Relaxed structures: In3Al5PAs7

In In3Al5PAs7, every In atom was replaced by Ga or Sb. Each began in the structure of In3Al5PAs7, and the atoms and the lattice relaxed within its symmetry.

In3Al5PAs7 (Pm), relaxed in PBEsol (VASP):
{"group": "Pm", "cell": {"a": 7.101, "b": 4.108, "c": 13.594, "beta": 100.02}, "sites": [["Al", "1a", 0.4997, 0, 0.5007], ["Al", "1b", 0.2545, 0.5, 0.2534], ["Al", "1b", 0.4999, 0.5, 0.9946], ["Al", "1b", 0.7408, 0.5, 0.7481], ["Al", "1b", 0.9993, 0.5, 0.5018], ["As", "1a", 0.1857, 0, 0.5559], ["As", "1a", 0.4251, 0, 0.3176], ["As", "1a", 0.6698, 0, 0.0562], ["As", "1a", 0.9214, 0, 0.8046], ["As", "1b", 0.2075, 0.5, 0.0688], ["As", "1b", 0.6842, 0.5, 0.5618], ["As", "1b", 0.953, 0.5, 0.3181], ["In", "1a", 0.0008, 0, 0.9998], ["In", "1a", 0.2586, 0, 0.751], ["In", "1a", 0.7469, 0, 0.2508], ["P", "1b", 0.4528, 0.5, 0.8169]]}

Ga3Al5PAs7 (Pm), relaxed in r2SCAN (VASP):
{"group": "Pm", "cell": {"a": 6.912, "b": 3.996, "c": 13.244, "beta": 100.09}, "sites": [["Al", "1a", 0.5004, 0, 0.5003], ["Al", "1b", 0.2504, 0.5, 0.2491], ["Al", "1b", 0.4992, 0.5, 0.9948], ["Al", "1b", 0.7441, 0.5, 0.7523], ["Al", "1b", 0.9998, 0.5, 0.5017], ["As", "1a", 0.1889, 0, 0.5642], ["As", "1a", 0.4368, 0, 0.3125], ["As", "1a", 0.6852, 0, 0.0601], ["As", "1a", 0.9369, 0, 0.8125], ["As", "1b", 0.1898, 0.5, 0.0615], ["As", "1b", 0.6867, 0.5, 0.5641], ["As", "1b", 0.9381, 0.5, 0.3128], ["Ga", "1a", 0.0004, 0, 0], ["Ga", "1a", 0.2567, 0, 0.753], ["Ga", "1a", 0.7491, 0, 0.2487], ["P", "1b", 0.4375, 0.5, 0.8123]]}

Ga3Al5PAs7 (Pm), relaxed in PBEsol (VASP):
{"group": "Pm", "cell": {"a": 6.911, "b": 3.997, "c": 13.244, "beta": 100.1}, "sites": [["Al", "1a", 0.5005, 0, 0.5002], ["Al", "1b", 0.0002, 0.5, 0.5018], ["Al", "1b", 0.2501, 0.5, 0.2489], ["Al", "1b", 0.4991, 0.5, 0.9945], ["Al", "1b", 0.744, 0.5, 0.7525], ["As", "1a", 0.1893, 0, 0.5647], ["As", "1a", 0.437, 0, 0.3122], ["As", "1a", 0.6855, 0, 0.0603], ["As", "1a", 0.9377, 0, 0.8127], ["As", "1b", 0.1891, 0.5, 0.0611], ["As", "1b", 0.6869, 0.5, 0.5642], ["As", "1b", 0.9375, 0.5, 0.3127], ["Ga", "1a", 0, 0, 0], ["Ga", "1a", 0.2573, 0, 0.7533], ["Ga", "1a", 0.749, 0, 0.2487], ["P", "1b", 0.4368, 0.5, 0.812]]}

Sb3Al5PAs7 (Pm), unstable to distortion according to a learned potential, relaxed in PBEsol (VASP):
{"group": "Pm", "cell": {"a": 6.695, "b": 4.055, "c": 14.543, "beta": 90.02}, "sites": [["Al", "1a", 0.4801, 0, 0.4957], ["Al", "1b", 0.307, 0.5, 0.2647], ["Al", "1b", 0.5018, 0.5, 0.9914], ["Al", "1b", 0.713, 0.5, 0.7384], ["Al", "1b", 0.9567, 0.5, 0.5079], ["As", "1a", 0.1336, 0, 0.5428], ["As", "1a", 0.4826, 0, 0.3217], ["As", "1a", 0.6709, 0, 0.0461], ["As", "1a", 0.8879, 0, 0.795], ["As", "1b", 0.2063, 0.5, 0.0963], ["As", "1b", 0.6209, 0.5, 0.5693], ["As", "1b", 0.978, 0.5, 0.3402], ["P", "1b", 0.4123, 0.5, 0.831], ["Sb", "1a", 0.0483, 0, 0.988], ["Sb", "1a", 0.2651, 0, 0.7348], ["Sb", "1a", 0.8357, 0, 0.2369]]}

Ga3Al5PAs7 (Pm), held on the lattice of In3Al5PAs7, relaxed in r2SCAN (VASP):
{"group": "Pm", "cell": {"a": 7.113, "b": 4.108, "c": 13.604, "beta": 99.93}, "sites": [["Al", "1a", 0.5005, 0, 0.5003], ["Al", "1b", 0.2505, 0.5, 0.2491], ["Al", "1b", 0.499, 0.5, 0.995], ["Al", "1b", 0.7444, 0.5, 0.7522], ["Al", "1b", 0, 0.5, 0.5018], ["As", "1a", 0.1889, 0, 0.5639], ["As", "1a", 0.4364, 0, 0.3125], ["As", "1a", 0.6848, 0, 0.0601], ["As", "1a", 0.9367, 0, 0.8125], ["As", "1b", 0.1893, 0.5, 0.0614], ["As", "1b", 0.6865, 0.5, 0.5639], ["As", "1b", 0.9384, 0.5, 0.3129], ["Ga", "1a", 0.2571, 0, 0.7529], ["Ga", "1a", 0.7491, 0, 0.249], ["Ga", "1a", 0.9997, 0, 0.9998], ["P", "1b", 0.4388, 0.5, 0.8128]]}

Ga3Al5PAs7 (Pm), held on the lattice of In3Al5PAs7, relaxed in PBEsol (VASP):
{"group": "Pm", "cell": {"a": 7.101, "b": 4.108, "c": 13.594, "beta": 100.02}, "sites": [["Al", "1a", 0.5006, 0, 0.5003], ["Al", "1b", 0.0002, 0.5, 0.5019], ["Al", "1b", 0.2503, 0.5, 0.249], ["Al", "1b", 0.4991, 0.5, 0.9947], ["Al", "1b", 0.7441, 0.5, 0.7524], ["As", "1a", 0.1892, 0, 0.5644], ["As", "1a", 0.4368, 0, 0.3123], ["As", "1a", 0.6854, 0, 0.0601], ["As", "1a", 0.9372, 0, 0.8128], ["As", "1b", 0.1889, 0.5, 0.0611], ["As", "1b", 0.6867, 0.5, 0.564], ["As", "1b", 0.9377, 0.5, 0.3127], ["Ga", "1a", 0.2572, 0, 0.7531], ["Ga", "1a", 0.749, 0, 0.2489], ["Ga", "1a", 0.9999, 0, 0.9999], ["P", "1b", 0.4378, 0.5, 0.8125]]}
